Relaxed structures: Zn2PBr

In Zn2PBr, one P atom in 10 was replaced by Si or Sb. All runs used one cell of 40 atoms, in which the atoms and the lattice relaxed.

Si substituting for P in Zn2PBr (I-42d), 1 in 10, spin-polarized, relaxed in r2SCAN:
{"group": "I-4", "cell": {"a": 12.76, "c": 11.599}, "sites": [["Br", "2a", 0, 0, 0], ["Br", "2d", 0, 0.5, 0.75], ["Br", "8g", 0.1003, 0.1998, 0.2501], ["Br", "8g", 0.1003, 0.7022, 0.5052], ["P", "2b", 0, 0, 0.5], ["P", "8g", 0.1007, 0.7008, 0.9965], ["P", "8g", 0.1013, 0.1977, 0.7508], ["Si", "2c", 0, 0.5, 0.25], ["Zn", "8g", 0.0263, 0.3681, 0.1125], ["Zn", "8g", 0.0369, 0.824, 0.8726], ["Zn", "8g", 0.0619, 0.8777, 0.3743], ["Zn", "8g", 0.0792, 0.3347, 0.6279], ["Zn", "8g", 0.2199, 0.7612, 0.1266]]}

Si substituting for P in Zn2PBr (I-42d), 1 in 10, spin-polarized, relaxed in PBEsol:
{"group": "I-4", "cell": {"a": 12.637, "c": 11.538}, "sites": [["Br", "2a", 0, 0, 0], ["Br", "2d", 0, 0.5, 0.75], ["Br", "8g", 0.0997, 0.2004, 0.2496], ["Br", "8g", 0.1004, 0.7026, 0.5054], ["P", "2b", 0, 0, 0.5], ["P", "8g", 0.1008, 0.7009, 0.9966], ["P", "8g", 0.1012, 0.1979, 0.7507], ["Si", "2c", 0, 0.5, 0.25], ["Zn", "8g", 0.0277, 0.3662, 0.1139], ["Zn", "8g", 0.0377, 0.8256, 0.8727], ["Zn", "8g", 0.0613, 0.8758, 0.3746], ["Zn", "8g", 0.0771, 0.3357, 0.6275], ["Zn", "8g", 0.2218, 0.7605, 0.1265]]}

Si substituting for P in Zn2PBr (I-42d), 1 in 10, spin-polarized, relaxed in HSE06:
{"group": "I-4", "cell": {"a": 12.886, "c": 11.694}, "sites": [["Br", "2a", 0, 0, 0], ["Br", "2d", 0, 0.5, 0.75], ["Br", "8g", 0.1001, 0.7021, 0.5051], ["Br", "8g", 0.1007, 0.1998, 0.2507], ["P", "2b", 0, 0, 0.5], ["P", "8g", 0.1008, 0.7009, 0.9961], ["P", "8g", 0.1014, 0.1973, 0.7509], ["Si", "2c", 0, 0.5, 0.25], ["Zn", "8g", 0.0267, 0.3688, 0.1103], ["Zn", "8g", 0.0369, 0.824, 0.8725], ["Zn", "8g", 0.0616, 0.8779, 0.3742], ["Zn", "8g", 0.0798, 0.3343, 0.6283], ["Zn", "8g", 0.2192, 0.7607, 0.1273]]}

Sb substituting for P in Zn2PBr (I-42d), 1 in 10, relaxed in r2SCAN:
{"group": "I-4", "cell": {"a": 12.832, "c": 11.623}, "sites": [["Br", "2a", 0, 0, 0], ["Br", "2d", 0, 0.5, 0.75], ["Br", "8g", 0.0997, 0.1972, 0.2522], ["Br", "8g", 0.1015, 0.7031, 0.5066], ["P", "2b", 0, 0, 0.5], ["P", "8g", 0.0992, 0.7045, 0.9942], ["P", "8g", 0.1017, 0.1988, 0.7497], ["Sb", "2c", 0, 0.5, 0.25], ["Zn", "8g", 0.0311, 0.3527, 0.1114], ["Zn", "8g", 0.0375, 0.8261, 0.8689], ["Zn", "8g", 0.0648, 0.8783, 0.3765], ["Zn", "8g", 0.0821, 0.3369, 0.6286], ["Zn", "8g", 0.2184, 0.7645, 0.1235]]}

Sb substituting for P in Zn2PBr (I-42d), 1 in 10, relaxed in PBEsol:
{"group": "I-4", "cell": {"a": 12.707, "c": 11.562}, "sites": [["Br", "2a", 0, 0, 0], ["Br", "2d", 0, 0.5, 0.75], ["Br", "8g", 0.0996, 0.1976, 0.2525], ["Br", "8g", 0.101, 0.7034, 0.507], ["P", "2b", 0, 0, 0.5], ["P", "8g", 0.0996, 0.7044, 0.9944], ["P", "8g", 0.1019, 0.1989, 0.7496], ["Sb", "2c", 0, 0.5, 0.25], ["Zn", "8g", 0.0325, 0.3515, 0.1116], ["Zn", "8g", 0.0377, 0.8275, 0.8695], ["Zn", "8g", 0.0639, 0.8765, 0.3765], ["Zn", "8g", 0.0796, 0.3377, 0.6281], ["Zn", "8g", 0.2205, 0.7628, 0.1244]]}

Sb substituting for P in Zn2PBr (I-42d), 1 in 10, relaxed in HSE06:
{"group": "I-4", "cell": {"a": 12.96, "c": 11.709}, "sites": [["Br", "2a", 0, 0, 0], ["Br", "2d", 0, 0.5, 0.75], ["Br", "8g", 0.0996, 0.1971, 0.2518], ["Br", "8g", 0.1021, 0.7029, 0.506], ["P", "2b", 0, 0, 0.5], ["P", "8g", 0.0991, 0.7045, 0.9942], ["P", "8g", 0.1014, 0.1987, 0.7498], ["Sb", "2c", 0, 0.5, 0.25], ["Zn", "8g", 0.0309, 0.3532, 0.1114], ["Zn", "8g", 0.038, 0.8262, 0.8687], ["Zn", "8g", 0.0649, 0.8786, 0.3764], ["Zn", "8g", 0.0829, 0.3369, 0.6291], ["Zn", "8g", 0.2183, 0.7654, 0.1228]]}
